NbNiPd (Pmmm)

NbNiPd was built from NbPd2 (Immm) by making a 1 + 1 superlattice of Pd and Ni (100) planes.

Method
Structure relaxed by r2SCAN in the program VASP. Relaxed separately: PBEsol (VASP) and the machine-learned potential SevenNet-l3i5.

Computing times, on virtual CPUs of a shared Intel Xeon server
Method | k-points | One run
r2SCAN (VASP) | 13×9×5 | not given
PBEsol (VASP) | 13×9×5 | not given
TPSS (VASP) | 13×9×5 | not given
MS-PBEl (VASP) | 13×9×5 | not given
SevenNet-l3i5 | n/a | under 1 s on 1 CPU
PBEsol+DMFT (w2dynamics) | 12×10×4 | 16 min on 16 CPUs
One run is the wall time to compute the 6-atom cell from scratch, at fixed geometry with those k-points, plus any analysis of its bands, orbitals and charges, which differs between methods. DMFT's k-points and times are for primitive cells, which can have fewer atoms, and one run covers its bands and all the iterations of its loop.

The properties listed below are for a state with no moment on Ni. Optical values are for the mean permittivity over polarisations, from direct transitions, broadened by 0.1 eV or more, and lack excitons, local fields and phonons. They have a k-mesh of their own (22×14×8), which can leave them a few per cent off. Free electrons have Gaussian fillings of 0.2 eV here, and an assumed damping of 0.1 eV. In tests on known metals, the reflectance of orange or red light was typically 5 points off, but up to 30 in coloured ones such as copper and gold. In tests on known crystals, the index and extinction at 193 nm were typically 0.1 off, and at times 0.6. The density of states is a broadened average over interpolated bands, and can be 20% or more from the value at the Fermi level itself.

Structure
The crystal is orthorhombic (Pmmm). Its primitive cell in JSON:
{"lattice_angstrom": [[0.0, 0.0, -2.8216], [0.0, -3.6865, 0.0], [-8.2443, 0.0, 0.0]], "species": ["Nb", "Nb", "Ni", "Ni", "Pd", "Pd"], "fractional": [[0.0, 0.0, 0.0], [0.5, 0.5, 0.5], [0.0, 0.0, 0.6584], [0.0, 0.0, 0.3416], [0.5, 0.5, 0.1763], [0.5, 0.5, 0.8237]]}

Stability
At 0 K, SevenNet-l3i5 finds it unstable, with imaginary vibration in a supercell of 48 atoms (down to 56i cm⁻¹).

Properties
Property | r2SCAN | PBEsol | SevenNet-l3i5
Formation energy (eV/atom) | −0.300 | −0.332 | −0.331
Volume per atom (Å³) | 14.29 | 14.00 | 14.56
Reflectance at 589 nm (%) | 55.6 | 56.5 | n/a
Refractive index at 589 nm | 4.04 | 4.06 | n/a
Extinction coefficient at 193 nm | 2.43 | 2.48 | n/a
Bulk modulus (GPa) | n/a | n/a | 199
Density of states within 0.4 eV of E_F (states/eV per atom) | 0.68 | 0.71 | n/a

It has no band gap in r2SCAN, and the states at the Fermi level are mainly Nb d and Ni d. Dynamical mean-field theory (PBEsol+DMFT in w2dynamics; U = 3 eV and J = 0.48 eV on Nb d; U = 8.5 eV and J = 0.93 eV on Ni d; U = 5.1 eV and J = 0.7 eV on Pd d) describes the paramagnet at 600 K. Such results depend on U and J. The paramagnet is a Fermi liquid. It has a mass enhancement of 1.3 and no large unscreened d moment.